Tetragonal HfInZn from first principles

This crystal was derived from HfAgZn (P4/nmm) by replacing Ag by In.

Structure relaxed by r2SCAN in our DFT code. Relaxed separately: PBEsol (our DFT code).

Computing times, on virtual CPUs of a shared AMD EPYC server
Method | k-points | One run
r2SCAN (our DFT code) | 11×11×3 | 43 s on 1 CPU
PBEsol (our DFT code) | 11×11×3 | 37 s on 1 CPU
OFR2 (VASP) | 11×11×3 | not given
revTPSS (VASP) | 11×11×3 | not given
HSE06 (our DFT code) | 9×9×3 | 41 s on 4 CPUs
One run is the wall time to compute the 6-atom cell from scratch, at fixed geometry with those k-points, plus any analysis of its bands, orbitals and charges, which differs between methods.

A machine-learned potential finds that this structure, once disturbed, distorts and gains at least 27 meV per atom. The plasma energy is the unscreened one, from the bands' slopes on the Fermi surface, which was sampled on a fine grid of its own, and not on the k-mesh. It is not the plasmon's energy, which is shifted by transitions between bands. Among metals that have been measured, Drude fits to optical data mostly come within 10% of such values for simple and noble metals. They are up to about 40% lower for transition metals and their compounds, and lower still for strongly correlated ones. The mean over directions is a root mean square. Spin-orbit coupling can matter with Hf: in tests on metals with 5d elements, it lowered the plasma energy by 5% typically and 17% at most. The product ρλ of resistivity and mean free path follows from the Fermi surface alone, which was sampled on a fine grid of its own, and not on the k-mesh. It assumes one mean free path λ for all electrons, and gives neither ρ nor λ by itself. The smaller it is, the less resistivity a thin film's or wire's surfaces add. As a guide to real films it is rough: among metals that have been measured, fits to resistivity against thickness match it for some, and are larger for most, at times tenfold. The mean over directions is a harmonic one. Spin-orbit coupling can matter with Hf: in tests on W and Pt, it raised ρλ by 10 to 25%.

The crystal is tetragonal (P4/nmm). Its primitive cell in extended XYZ format, in Å:
6
Lattice="3.1865 0 0 0 3.1865 0 0 0 12.3335" pbc="T T T"
Zn 1.593 0 9.454
Zn 0 1.593 2.879
In 1.593 0 4.794
In 0 1.593 7.539
Hf 1.593 0 1.053
Hf 0 1.593 11.28

At 0 K, PBEsol finds it unstable against strain.

Method | Formation energy (eV/atom) | Volume per atom (Å³) | Drude plasma energy (mean over directions), in eV | Resistivity times mean free path, ρλ (mean over directions), in 10⁻¹⁶ Ω m²
r2SCAN | −0.017 | 20.87 | 4.46 | 15.7
PBEsol | −0.015 | 20.24 | 4.37 | 14.8

It has no band gap in r2SCAN. It has none in HSE06 either.